SrPt2ZnMg (I-4m2)

This crystal was modelled from SrPt2ZnIn (I-4m2) by replacing In by Mg.

Method
We optimised the atoms and lattice with plane-wave r2SCAN, keeping the symmetry. For comparison we relaxed it with PBEsol.

Computing times, on virtual CPUs of a shared AMD EPYC server
Method | k-points | One run
r2SCAN | 9×9×9 | 59 s on 1 CPU
PBEsol | 9×9×9 | 29 s on 1 CPU
r2SCAN+SOC | 9×9×9 | 1.9 min on 1 CPU
HSE06 | 7×7×7 | 50 s on 4 CPUs
One run is the wall time to compute the 5-atom cell from scratch, at fixed geometry with those k-points, plus any analysis of its bands, orbitals and charges, which differs between methods.

The plasma energy is the unscreened one, from the bands' slopes on the Fermi surface, which was sampled on a fine grid of its own, and not on the k-mesh. It is not the plasmon's energy, which is shifted by transitions between bands. Among metals that have been measured, Drude fits to optical data mostly come within 10% of such values for simple and noble metals. They are up to about 40% lower for transition metals and their compounds, and lower still for strongly correlated ones. The mean over directions is a root mean square. Spin-orbit coupling can matter with Pt: in tests on metals with 5d elements, it lowered the plasma energy by 5% typically and 17% at most. The resistivity is only the part that phonons cause in a perfect, ordered crystal, by the Boltzmann equation with harmonic phonons and no thermal expansion. In tests, half of 74 compounds measured 1.1 to 2 times r2SCAN's value, or 1.2 to 2.1 times PBEsol's, in part from their defects. A quarter measured more, carbides often several times as much, and a few about a third less than was computed. Spin-orbit coupling is left out, and can matter with Pt: in tests with Ta, W, Re, Ir and Pt, leaving it out put the resistivity 4 to 36% low. The mean over directions is the inverse of the mean conductivity, and is near a polycrystal's value.

Structure
The crystal is tetragonal (I-4m2). Its primitive cell in POSCAR format:
SrPt2ZnMg
1.0
0 -4.1966 0
-4.1966 0 0
2.0983 -2.0983 -5.8127
Zn Sr Mg Pt
1 1 1 2
Direct
0.25 0.25 0.5
0 0 0
0.75 0.75 0.5
0.3859 0.6141 0.2282
0.6141 0.3859 0.7718

Properties
Formation energy (eV/atom): r2SCAN gives −0.811, PBEsol gives −0.685
Volume per atom (Å³): r2SCAN gives 20.47, PBEsol gives 20.10
Resistivity from phonons at 300 K (mean over directions), in μΩ cm: r2SCAN gives 11.0, PBEsol gives 11.0
Drude plasma energy (mean over directions), in eV: r2SCAN gives 4.92, PBEsol gives 4.89

It has no band gap in r2SCAN. It has none in HSE06 either.

Stability
At 0 K, r2SCAN finds no imaginary vibration in a supercell of 135 atoms.